InMoO4F (C2/m)

The starting structure is a calculated one from the Alexandria database (agm005047170).

We optimised the atoms and lattice with plane-wave r2SCAN in our DFT code, keeping the symmetry. We then ran the hybrid HSE06 (our DFT code) on the result. For comparison we relaxed it with PBEsol (our DFT code).

Computing times, on virtual CPUs of a shared AMD EPYC server
Method | k-points | One run
r2SCAN (our DFT code) | 5×5×3 | 68 s on 1 CPU
PBEsol (our DFT code) | 5×5×3 | 34 s on 1 CPU
r2SCAN+D3(BJ) (our DFT code) | 5×5×3 | 57 s on 2 CPUs
HSE06 (our DFT code) | 3×3×2 | 50 s on 1 CPU
DD-RSH-CAM (VASP) | 3×3×2 | not given
HSE06+BSE (VASP) | 5×5×3 | not given
One run is the wall time to compute the 14-atom cell from scratch, at fixed geometry with those k-points, plus any analysis of its bands, orbitals and charges, which differs between methods. One run of DD-RSH-CAM (VASP) leaves out the run for its permittivity. The time of a method with +BSE in its name includes its semilocal bands and screening, but not the run whose gap it borrows.

The crystal is monoclinic (C2/m). Its primitive cell in extended XYZ format, in Å:
14
Lattice="4.5611 -3.5556 0.076 4.5611 3.5556 0.076 -4.0475 0 7.2941" pbc="T T T"
O 0.146 0 3.448
O 4.928 0 3.998
O 2.885 0 1.986
O 2.19 0 5.46
O 5.34 -1.432 1.528
O -0.265 1.432 5.918
O -0.265 -1.432 5.918
O 5.34 1.432 1.528
F -2.92 0 6.64
F 7.994 0 0.806
Mo 0.452 0 5.188
Mo 4.623 0 2.258
In 0.848 0 1.43
In 4.227 0 6.016

Band gap (eV): r2SCAN gives 4.40, HSE06 gives 5.47, PBEsol gives 3.87
Formation energy (eV/atom): r2SCAN gives −2.178, PBEsol gives −2.005
Volume per atom (Å³): r2SCAN gives 17.05, PBEsol gives 17.50
Mean static permittivity: r2SCAN gives 6.0, PBEsol gives 6.2
Harmonic-mean electron mass (m_e): r2SCAN gives 2.599
Long-wavelength refractive index: r2SCAN gives 1.71, PBEsol gives 1.74

In r2SCAN the gap is indirect; the valence edge is mainly O p. The hybrid DD-RSH-CAM in the program VASP disagrees on the band gap, giving 7.76 eV. Local-orbital LDA in the program SIESTA has no result, as it relaxes the crystal to another structure. Excitons were added by the Bethe-Salpeter equation (HSE06+BSE, in VASP), on PBEsol bands moved rigidly to the gap of HSE06. In tests, such excitons' binding energies lay up to 35% above those of published calculations. The ions are held still. In a polar crystal their screening weakens the real binding, at times severalfold if it is well under 1 eV. The equation's k-mesh and limited bands can put its refractive index 5% off, or 10% near the absorption edge. HSE06's gap is often 1 to 3 eV too narrow in a wide-gap crystal, and about 1 eV in a thin film, which puts the excitons too low by as much, and an index up to 15% too high. In HSE06+BSE, the lowest direct exciton's binding energy is 2.22 eV, the lowest bright exciton's energy is 3.84 eV and the mean refractive index at 589 nm is 1.82. The binding energy counts from the smallest direct gap, and that exciton is dark or weak.

At 0 K, r2SCAN finds no imaginary vibration at the zone centre, though PBEsol finds almost no stiffness against one strain.